Hexagonal MoTeSe from first principles

MoTeSe was modelled from WTe2 (P63/mmc) by replacing 50% of the Te by Se in an ordered pattern, then replacing W by Mo.

Method
rev-vdW-DF2: plane-wave DFT (Quantum ESPRESSO), gave the structure
r2SCAN+rVV10: meta-GGA DFT (VASP), at the rev-vdW-DF2 geometry
LDA: plane-wave DFT (VASP), relaxed for itself

Computing times, on virtual CPUs of a shared server
Method | k-points | One run
rev-vdW-DF2 (Quantum ESPRESSO) | 8×8×2 | 84 s on 8 CPUs
LDA (VASP) | 8×8×2 | not given
r2SCAN+rVV10 (VASP) | 8×8×2 | not given
One run is the wall time to compute the 6-atom cell from scratch, at fixed geometry with those k-points, plus any analysis of its bands, orbitals and charges, which differs between methods.

Spin-orbit coupling is left out of the properties listed below, though the crystal holds Te. In r2SCAN+rVV10 and LDA, the conduction edge lies off the points of symmetry and was only roughly located, which at times puts the electron mass 10% or more off.

Structure
The crystal is hexagonal (P63mc). Its primitive cell in POSCAR format:
MoTeSe
1.0
3.4243 0 0
-1.7122 2.9655 0
0 0 13.5339
Se Te Mo
2 2 2
Direct
0.3333 0.6667 0.8759
0.6667 0.3333 0.3759
0.6667 0.3333 0.1174
0.3333 0.6667 0.6174
0.3333 0.6667 0.2566
0.6667 0.3333 0.7566

Properties
Property | rev-vdW-DF2 | r2SCAN+rVV10 | LDA
Band gap (eV) | 0.61 | 0.75 | 0.56
Formation energy (eV/atom) | −0.427 | n/a | −0.487
Volume per atom (Å³) | 22.91 | n/a | 21.60
Harmonic-mean electron mass (m_e) | n/a | 0.541 | 0.479
Harmonic-mean hole mass (m_e) | n/a | 1.10 | 1.14

In rev-vdW-DF2 the gap is indirect; the valence edge is mainly Mo d; the conduction edge is mainly Mo d.